Trigonal Y3Sc3Al2N8 from first principles

The starting structure is that of ScN (Fm-3m), with 1/4 of the Sc replaced by Al and 3/8 of the Sc replaced by Y in one ordered arrangement.

Method
The geometry is from HSE06 (our DFT code, 420 eV cutoff) under symmetry constraints. Values from r2SCAN (our DFT code) and the machine-learned potential PET-OMAD-S follow a separate relaxation.

Computing times, on virtual CPUs of a shared AMD EPYC server
Method | k-points | One run
HSE06 (our DFT code) | 10×10×10 | 78 s on 16 CPUs
r2SCAN (our DFT code) | 10×10×10 | 2.3 min on 2 CPUs
SCAN+rVV10 (VASP) | 10×10×10 | not given
r2SCAN+D3(BJ)-ATM (our DFT code) | 10×10×10 | 2.3 min on 1 CPU
HISS (our DFT code) | 5×5×5 | 51 s on 4 CPUs
PET-OMAD-S | n/a | under 1 s on 1 CPU
One run is the wall time to compute the 16-atom cell from scratch, at fixed geometry with those k-points, plus any analysis of its bands, orbitals and charges, which differs between methods. Semilocal runs correct the energies, forces and stresses of HISS (our DFT code) for a coarse k-mesh, and a single run's time leaves them out.

Structure
The crystal is trigonal (R3m). Its primitive cell in extended XYZ format, in Å:
16
Lattice="-2.7882 0 1.6098 2.7882 0 1.6098 0.9294 20.8704 -1.6098" pbc="T T T"
N 0.929 1.031 1.61
N 0 3.939 0
N -0.929 6.847 1.61
N 0.929 9.415 1.61
N 0 11.648 0
N 1.859 14.523 0
N 0.929 16.756 1.61
N 0 19.324 0
Al 1.859 10.533 0
Al 0 15.636 0
Sc 0.929 20.611 1.61
Sc 0 8.14 0
Sc 1.859 18.032 0
Y -0.929 2.483 1.61
Y 0.929 5.395 1.61
Y 0.929 13.085 1.61

Properties
Band gap (eV): HSE06 gives 1.06, r2SCAN gives 0.50
Formation energy (eV/atom): HSE06 gives −1.647, r2SCAN gives −1.762, PET-OMAD-S gives −1.704
Volume per atom (Å³): HSE06 gives 11.71, r2SCAN gives 11.80, PET-OMAD-S gives 11.58
Bulk modulus (GPa): PET-OMAD-S gives 191
Harmonic-mean electron mass (m_e): r2SCAN gives 0.308
Harmonic-mean hole mass (m_e): r2SCAN gives 0.45

In HSE06 the gap is indirect. The hybrid HISS in our DFT code disagrees on the band gap, giving 1.59 eV. PBEsol in our DFT code disagrees on the band gap, giving 0.04 eV.

Stability
At 0 K, PBEsol in our DFT code finds no imaginary vibration at the zone centre.